Relaxed structures: In4Ga3P6Sb

In In4Ga3P6Sb, every Ga atom was replaced by B or Al. Each began in the structure of In4Ga3P6Sb, and the atoms and the lattice relaxed within its symmetry.

In4Ga3P6Sb (R3m), relaxed in vdW-DF2 (VASP):
{"group": "R3m", "cell": {"a": 4.26, "c": 73.145}, "sites": [["Ga", "3a", 0, 0, 0.5391], ["Ga", "3a", 0, 0, 0.8199], ["Ga", "3a", 0, 0, 0.9643], ["In", "3a", 0, 0, 0.107], ["In", "3a", 0, 0, 0.2516], ["In", "3a", 0, 0, 0.3919], ["In", "3a", 0, 0, 0.6767], ["P", "3a", 0, 0, 0.1434], ["P", "3a", 0, 0, 0.2877], ["P", "3a", 0, 0, 0.428], ["P", "3a", 0, 0, 0.5722], ["P", "3a", 0, 0, 0.7128], ["P", "3a", 0, 0, 0.9977], ["Sb", "3a", 0, 0, 0.8579]]}

In4Ga3P6Sb (R3m), relaxed in r2SCAN+rVV10 (our DFT code):
{"group": "R3m", "cell": {"a": 4.095, "c": 70.394}, "sites": [["Ga", "3a", 0, 0, 0.036], ["Ga", "3a", 0, 0, 0.1795], ["Ga", "3a", 0, 0, 0.4614], ["In", "3a", 0, 0, 0.3233], ["In", "3a", 0, 0, 0.6079], ["In", "3a", 0, 0, 0.7488], ["In", "3a", 0, 0, 0.8925], ["P", "3a", 0, 0, 0.0026], ["P", "3a", 0, 0, 0.2872], ["P", "3a", 0, 0, 0.4281], ["P", "3a", 0, 0, 0.5718], ["P", "3a", 0, 0, 0.7126], ["P", "3a", 0, 0, 0.8562], ["Sb", "3a", 0, 0, 0.1421]]}

In4Ga3P6Sb (R3m), relaxed in HSE06 (our DFT code):
{"group": "R3m", "cell": {"a": 4.11, "c": 70.649}, "sites": [["Ga", "3a", 0, 0, 0.5386], ["Ga", "3a", 0, 0, 0.8204], ["Ga", "3a", 0, 0, 0.9641], ["In", "3a", 0, 0, 0.1074], ["In", "3a", 0, 0, 0.2512], ["In", "3a", 0, 0, 0.3921], ["In", "3a", 0, 0, 0.6767], ["P", "3a", 0, 0, 0.1437], ["P", "3a", 0, 0, 0.2874], ["P", "3a", 0, 0, 0.4281], ["P", "3a", 0, 0, 0.572], ["P", "3a", 0, 0, 0.7128], ["P", "3a", 0, 0, 0.9976], ["Sb", "3a", 0, 0, 0.8579]]}

In4B3P6Sb (R3m), relaxed in PBEsol (our DFT code):
{"group": "R3m", "cell": {"a": 3.809, "c": 67.326}, "sites": [["B", "3a", 0, 0, 0.038], ["B", "3a", 0, 0, 0.1741], ["B", "3a", 0, 0, 0.4627], ["In", "3a", 0, 0, 0.3265], ["In", "3a", 0, 0, 0.6066], ["In", "3a", 0, 0, 0.7507], ["In", "3a", 0, 0, 0.8867], ["P", "3a", 0, 0, 0.0093], ["P", "3a", 0, 0, 0.2895], ["P", "3a", 0, 0, 0.4338], ["P", "3a", 0, 0, 0.5695], ["P", "3a", 0, 0, 0.7133], ["P", "3a", 0, 0, 0.849], ["Sb", "3a", 0, 0, 0.1404]]}

In4B3P6Sb (R3m), relaxed in r2SCAN+rVV10 (our DFT code):
{"group": "R3m", "cell": {"a": 3.825, "c": 67.415}, "sites": [["B", "3a", 0, 0, 0.5373], ["B", "3a", 0, 0, 0.8259], ["B", "3a", 0, 0, 0.9622], ["In", "3a", 0, 0, 0.1131], ["In", "3a", 0, 0, 0.2493], ["In", "3a", 0, 0, 0.3933], ["In", "3a", 0, 0, 0.6736], ["P", "3a", 0, 0, 0.1508], ["P", "3a", 0, 0, 0.2867], ["P", "3a", 0, 0, 0.4304], ["P", "3a", 0, 0, 0.5663], ["P", "3a", 0, 0, 0.7106], ["P", "3a", 0, 0, 0.9909], ["Sb", "3a", 0, 0, 0.8596]]}

In4B3P6Sb (R3m), relaxed in HSE06 (our DFT code):
{"group": "R3m", "cell": {"a": 3.824, "c": 67.491}, "sites": [["B", "3a", 0, 0, 0.0378], ["B", "3a", 0, 0, 0.1737], ["B", "3a", 0, 0, 0.4627], ["In", "3a", 0, 0, 0.3265], ["In", "3a", 0, 0, 0.6068], ["In", "3a", 0, 0, 0.751], ["In", "3a", 0, 0, 0.8869], ["P", "3a", 0, 0, 0.0091], ["P", "3a", 0, 0, 0.2895], ["P", "3a", 0, 0, 0.4336], ["P", "3a", 0, 0, 0.5696], ["P", "3a", 0, 0, 0.7134], ["P", "3a", 0, 0, 0.8492], ["Sb", "3a", 0, 0, 0.1401]]}

In4Al3P6Sb (R3m), relaxed in r2SCAN (our DFT code) (doubtful: two programs disagree under PBEsol):
{"group": "R3m", "cell": {"a": 4.114, "c": 70.713}, "sites": [["Al", "3a", 0, 0, 0.0359], ["Al", "3a", 0, 0, 0.18], ["Al", "3a", 0, 0, 0.4612], ["In", "3a", 0, 0, 0.3233], ["In", "3a", 0, 0, 0.608], ["In", "3a", 0, 0, 0.7485], ["In", "3a", 0, 0, 0.8926], ["P", "3a", 0, 0, 0.0025], ["P", "3a", 0, 0, 0.2873], ["P", "3a", 0, 0, 0.4278], ["P", "3a", 0, 0, 0.5719], ["P", "3a", 0, 0, 0.7122], ["P", "3a", 0, 0, 0.8563], ["Sb", "3a", 0, 0, 0.1424]]}

In4Al3P6Sb (R3m), relaxed in PBEsol (our DFT code) (doubtful: two programs disagree under PBEsol):
{"group": "R3m", "cell": {"a": 4.099, "c": 70.42}, "sites": [["Al", "3a", 0, 0, 0.0359], ["Al", "3a", 0, 0, 0.1801], ["Al", "3a", 0, 0, 0.4611], ["In", "3a", 0, 0, 0.3233], ["In", "3a", 0, 0, 0.608], ["In", "3a", 0, 0, 0.7484], ["In", "3a", 0, 0, 0.8927], ["P", "3a", 0, 0, 0.0025], ["P", "3a", 0, 0, 0.2872], ["P", "3a", 0, 0, 0.4277], ["P", "3a", 0, 0, 0.572], ["P", "3a", 0, 0, 0.7121], ["P", "3a", 0, 0, 0.8564], ["Sb", "3a", 0, 0, 0.1425]]}

In4Al3P6Sb (R3m), relaxed in vdW-DF2 (VASP):
{"group": "R3m", "cell": {"a": 4.231, "c": 72.785}, "sites": [["Al", "3a", 0, 0, 0.539], ["Al", "3a", 0, 0, 0.8203], ["Al", "3a", 0, 0, 0.964], ["In", "3a", 0, 0, 0.1075], ["In", "3a", 0, 0, 0.2514], ["In", "3a", 0, 0, 0.3919], ["In", "3a", 0, 0, 0.6764], ["P", "3a", 0, 0, 0.1441], ["P", "3a", 0, 0, 0.2878], ["P", "3a", 0, 0, 0.4281], ["P", "3a", 0, 0, 0.5719], ["P", "3a", 0, 0, 0.7126], ["P", "3a", 0, 0, 0.997], ["Sb", "3a", 0, 0, 0.858]]}

In4Al3P6Sb (R3m), relaxed in r2SCAN+rVV10 (our DFT code):
{"group": "R3m", "cell": {"a": 4.102, "c": 70.51}, "sites": [["Al", "3a", 0, 0, 0.0359], ["Al", "3a", 0, 0, 0.18], ["Al", "3a", 0, 0, 0.4611], ["In", "3a", 0, 0, 0.3233], ["In", "3a", 0, 0, 0.608], ["In", "3a", 0, 0, 0.7485], ["In", "3a", 0, 0, 0.8927], ["P", "3a", 0, 0, 0.0025], ["P", "3a", 0, 0, 0.2872], ["P", "3a", 0, 0, 0.4278], ["P", "3a", 0, 0, 0.572], ["P", "3a", 0, 0, 0.7122], ["P", "3a", 0, 0, 0.8563], ["Sb", "3a", 0, 0, 0.1424]]}

In4Al3P6Sb (R3m), relaxed in HSE06 (our DFT code):
{"group": "R3m", "cell": {"a": 4.111, "c": 70.656}, "sites": [["Al", "3a", 0, 0, 0.0359], ["Al", "3a", 0, 0, 0.18], ["Al", "3a", 0, 0, 0.4612], ["In", "3a", 0, 0, 0.3233], ["In", "3a", 0, 0, 0.608], ["In", "3a", 0, 0, 0.7486], ["In", "3a", 0, 0, 0.8927], ["P", "3a", 0, 0, 0.0025], ["P", "3a", 0, 0, 0.2872], ["P", "3a", 0, 0, 0.4278], ["P", "3a", 0, 0, 0.5719], ["P", "3a", 0, 0, 0.7122], ["P", "3a", 0, 0, 0.8563], ["Sb", "3a", 0, 0, 0.1424]]}

In4Al3P6Sb (R3m), held on the lattice of In4Ga3P6Sb, relaxed in r2SCAN (our DFT code):
{"group": "R3m", "cell": {"a": 4.11, "c": 70.633}, "sites": [["Al", "3a", 0, 0, 0.5388], ["Al", "3a", 0, 0, 0.82], ["Al", "3a", 0, 0, 0.9641], ["In", "3a", 0, 0, 0.1074], ["In", "3a", 0, 0, 0.2515], ["In", "3a", 0, 0, 0.392], ["In", "3a", 0, 0, 0.6767], ["P", "3a", 0, 0, 0.1437], ["P", "3a", 0, 0, 0.2878], ["P", "3a", 0, 0, 0.4281], ["P", "3a", 0, 0, 0.5722], ["P", "3a", 0, 0, 0.7128], ["P", "3a", 0, 0, 0.9975], ["Sb", "3a", 0, 0, 0.8576]]}

In4Al3P6Sb (R3m), held on the lattice of In4Ga3P6Sb, relaxed in PBEsol (our DFT code):
{"group": "R3m", "cell": {"a": 4.093, "c": 70.366}, "sites": [["Al", "3a", 0, 0, 0.0359], ["Al", "3a", 0, 0, 0.1801], ["Al", "3a", 0, 0, 0.4611], ["In", "3a", 0, 0, 0.3233], ["In", "3a", 0, 0, 0.608], ["In", "3a", 0, 0, 0.7484], ["In", "3a", 0, 0, 0.8927], ["P", "3a", 0, 0, 0.0025], ["P", "3a", 0, 0, 0.2872], ["P", "3a", 0, 0, 0.4277], ["P", "3a", 0, 0, 0.572], ["P", "3a", 0, 0, 0.7121], ["P", "3a", 0, 0, 0.8564], ["Sb", "3a", 0, 0, 0.1425]]}

In4Al3P6Sb (R3m), held on the lattice of In4Ga3P6Sb, relaxed in r2SCAN+rVV10 (our DFT code):
{"group": "R3m", "cell": {"a": 4.095, "c": 70.394}, "sites": [["Al", "3a", 0, 0, 0.5389], ["Al", "3a", 0, 0, 0.82], ["Al", "3a", 0, 0, 0.9641], ["In", "3a", 0, 0, 0.1073], ["In", "3a", 0, 0, 0.2515], ["In", "3a", 0, 0, 0.392], ["In", "3a", 0, 0, 0.6767], ["P", "3a", 0, 0, 0.1437], ["P", "3a", 0, 0, 0.2878], ["P", "3a", 0, 0, 0.428], ["P", "3a", 0, 0, 0.5722], ["P", "3a", 0, 0, 0.7128], ["P", "3a", 0, 0, 0.9975], ["Sb", "3a", 0, 0, 0.8576]]}

In4Al3P6Sb (R3m), held on the lattice of In4Ga3P6Sb, relaxed in HSE06 (our DFT code):
{"group": "R3m", "cell": {"a": 4.11, "c": 70.648}, "sites": [["Al", "3a", 0, 0, 0.0359], ["Al", "3a", 0, 0, 0.18], ["Al", "3a", 0, 0, 0.4612], ["In", "3a", 0, 0, 0.3233], ["In", "3a", 0, 0, 0.608], ["In", "3a", 0, 0, 0.7486], ["In", "3a", 0, 0, 0.8927], ["P", "3a", 0, 0, 0.0025], ["P", "3a", 0, 0, 0.2872], ["P", "3a", 0, 0, 0.4278], ["P", "3a", 0, 0, 0.5719], ["P", "3a", 0, 0, 0.7122], ["P", "3a", 0, 0, 0.8563], ["Sb", "3a", 0, 0, 0.1424]]}
